Relaxed structures: MgZnO2

Hydrostatic pressure was applied to MgZnO2. The atoms and the lattice relaxed at each pressure.

MgZnO2 (P63mc), at 1.5 GPa, relaxed in r2SCAN (VASP):
{"group": "P6_3mc", "cell": {"a": 3.227, "c": 10.392}, "sites": [["Mg", "2b", "1/3", "2/3", 0.971], ["O", "2a", 0, 0, 0.0283], ["O", "2b", "1/3", "2/3", 0.7822], ["Zn", "2a", 0, 0, 0.2185]]}

MgZnO2 (P63mc), at 1.5 GPa, relaxed in PBEsol (Quantum ESPRESSO):
{"group": "P6_3mc", "cell": {"a": 3.228, "c": 10.379}, "sites": [["Mg", "2b", "1/3", "2/3", 0.9713], ["O", "2a", 0, 0, 0.0287], ["O", "2b", "1/3", "2/3", 0.7816], ["Zn", "2a", 0, 0, 0.2184]]}
